Relaxed structures: Zn2HfO4

In Zn2HfO4, every Hf atom was replaced by Ti or Zr. Each began in the structure of Zn2HfO4, and the atoms and the lattice relaxed within its symmetry.

Zn2HfO4 (Imma), relaxed in r2SCAN (our DFT code):
{"group": "Imma", "cell": {"a": 5.985, "b": 6.277, "c": 8.744}, "sites": [["Hf", "4b", 0, 0, 0.5], ["O", "8h", 0, 0.0175, 0.737], ["O", "8i", 0.2312, 0.25, 0.4972], ["Zn", "4d", 0.25, 0.25, 0.75], ["Zn", "4e", 0, 0.25, 0.1399]]}

Zn2HfO4 (Imma), relaxed in PBEsol (VASP):
{"group": "Imma", "cell": {"a": 5.972, "b": 6.254, "c": 8.738}, "sites": [["Hf", "4b", 0, 0, 0.5], ["O", "8h", 0, 0.0172, 0.7363], ["O", "8i", 0.2302, 0.25, 0.4962], ["Zn", "4d", 0.25, 0.25, 0.75], ["Zn", "4e", 0, 0.25, 0.1402]]}

Zn2HfO4 (Imma), relaxed in PBEsol+U (our DFT code):
{"group": "Imma", "cell": {"a": 5.995, "b": 6.27, "c": 8.751}, "sites": [["Hf", "4b", 0, 0, 0.5], ["O", "8h", 0, 0.0169, 0.7365], ["O", "8i", 0.2305, 0.25, 0.4973], ["Zn", "4d", 0.25, 0.25, 0.75], ["Zn", "4e", 0, 0.25, 0.1391]]}

Zn2HfO4 (Imma), relaxed in BLYP (SIESTA):
{"group": "Imma", "cell": {"a": 6.132, "b": 6.375, "c": 9.035}, "sites": [["Hf", "4b", 0, 0, 0.5], ["O", "8h", 0, 0.0176, 0.7331], ["O", "8i", 0.2285, 0.25, 0.496], ["Zn", "4d", 0.25, 0.25, 0.75], ["Zn", "4e", 0, 0.25, 0.1399]]}

Zn2TiO4 (Imma), relaxed in PBEsol+U (our DFT code):
{"group": "Imma", "cell": {"a": 5.895, "b": 5.985, "c": 8.619}, "sites": [["O", "8h", 0, 0.0126, 0.7255], ["O", "8i", 0.2233, 0.25, 0.4976], ["Ti", "4b", 0, 0, 0.5], ["Zn", "4d", 0.25, 0.25, 0.75], ["Zn", "4e", 0, 0.25, 0.1384]]}

Zn2TiO4 (Imma), relaxed in BLYP (SIESTA):
{"group": "Imma", "cell": {"a": 6.03, "b": 6.082, "c": 8.867}, "sites": [["O", "8h", 0, 0.0138, 0.7232], ["O", "8i", 0.2221, 0.25, 0.4963], ["Ti", "4b", 0, 0, 0.5], ["Zn", "4d", 0.25, 0.25, 0.75], ["Zn", "4e", 0, 0.25, 0.1397]]}

Zn2ZrO4 (Imma), relaxed in PBEsol+U (our DFT code):
{"group": "Imma", "cell": {"a": 6.0, "b": 6.314, "c": 8.741}, "sites": [["O", "8h", 0, 0.0173, 0.738], ["O", "8i", 0.2309, 0.25, 0.4973], ["Zn", "4d", 0.25, 0.25, 0.75], ["Zn", "4e", 0, 0.25, 0.1389], ["Zr", "4b", 0, 0, 0.5]]}

Zn2ZrO4 (Imma), relaxed in BLYP (SIESTA):
{"group": "Imma", "cell": {"a": 6.145, "b": 6.43, "c": 9.034}, "sites": [["O", "8h", 0, 0.0182, 0.735], ["O", "8i", 0.2296, 0.25, 0.496], ["Zn", "4d", 0.25, 0.25, 0.75], ["Zn", "4e", 0, 0.25, 0.1394], ["Zr", "4b", 0, 0, 0.5]]}

Zn2TiO4 (Imma), held on the lattice of Zn2HfO4, relaxed in r2SCAN (our DFT code):
{"group": "Imma", "cell": {"a": 5.985, "b": 6.277, "c": 8.745}, "sites": [["O", "8h", 0, 0.0154, 0.7236], ["O", "8i", 0.2201, 0.25, 0.4955], ["Ti", "4b", 0, 0, 0.5], ["Zn", "4d", 0.25, 0.25, 0.75], ["Zn", "4e", 0, 0.25, 0.1434]]}

Zn2TiO4 (Imma), held on the lattice of Zn2HfO4, relaxed in PBEsol (VASP):
{"group": "Imma", "cell": {"a": 5.972, "b": 6.254, "c": 8.738}, "sites": [["O", "8h", 0, 0.0153, 0.7239], ["O", "8i", 0.2199, 0.25, 0.4948], ["Ti", "4b", 0, 0, 0.5], ["Zn", "4d", 0.25, 0.25, 0.75], ["Zn", "4e", 0, 0.25, 0.1431]]}

Zn2TiO4 (Imma), held on the lattice of Zn2HfO4, relaxed in PBEsol+U (our DFT code):
{"group": "Imma", "cell": {"a": 5.994, "b": 6.27, "c": 8.751}, "sites": [["O", "8h", 0, 0.0147, 0.7239], ["O", "8i", 0.219, 0.25, 0.4962], ["Ti", "4b", 0, 0, 0.5], ["Zn", "4d", 0.25, 0.25, 0.75], ["Zn", "4e", 0, 0.25, 0.1425]]}

Zn2TiO4 (Imma), held on the lattice of Zn2HfO4, relaxed in BLYP (SIESTA):
{"group": "Imma", "cell": {"a": 6.132, "b": 6.375, "c": 9.035}, "sites": [["O", "8h", 0, 0.0161, 0.7208], ["O", "8i", 0.2179, 0.25, 0.495], ["Ti", "4b", 0, 0, 0.5], ["Zn", "4d", 0.25, 0.25, 0.75], ["Zn", "4e", 0, 0.25, 0.1434]]}
